Relaxed structures: Ta2CoNiSi2

Shear strain was applied to Ta2CoNiSi2 between [11-20] and [1-100]. The strain is the decrease of the right angle between them, in hundredths of a radian. Indices refer to the conventional cell of the ordered crystal (R3m). On the cubic axes of the simpler crystal in which Co and Ni aren't told apart, [11-20] is of the type <110> and [1-100] is of the type <211>. Only the atoms relaxed in the strained cells.

Ta2CoNiSi2 (R3m), +1.12% shear strain between [11-20] and [1-100], relaxed in PBEsol (VASP):
6
Lattice="-1.9574 3.4125 0 -1.9957 -3.4346 0 0.0128 2.2823 6.4627" pbc="T T T"
Ni -0.003 0 0.003
Si -1.973 1.13 0.825
Ta -1.953 3.412 2.442
Co -1.971 1.13 3.235
Si -1.984 -1.152 4.023
Ta -1.966 1.13 5.629

Ta2CoNiSi2 (R3m), +2.25% shear strain between [11-20] and [1-100], relaxed in PBEsol (VASP):
6
Lattice="-1.9381 3.4013 0 -2.0151 -3.4458 0 0.0257 2.2823 6.4627" pbc="T T T"
Ni -0.006 0 0.003
Si -1.969 1.119 0.826
Ta -1.93 3.401 2.441
Co -1.966 1.119 3.235
Si -1.992 -1.163 4.024
Ta -1.955 1.119 5.629

Ta2CoNiSi2 (R3m), +3.38% shear strain between [11-20] and [1-100], relaxed in PBEsol (VASP):
6
Lattice="-1.9187 3.3901 0 -2.0344 -3.4569 0 0.0386 2.2823 6.4627" pbc="T T T"
Ni -0.009 -0.001 0.002
Si -1.966 1.108 0.827
Ta -1.906 3.39 2.441
Co -1.96 1.107 3.234
Si -2 -1.174 4.024
Ta -1.944 1.108 5.628
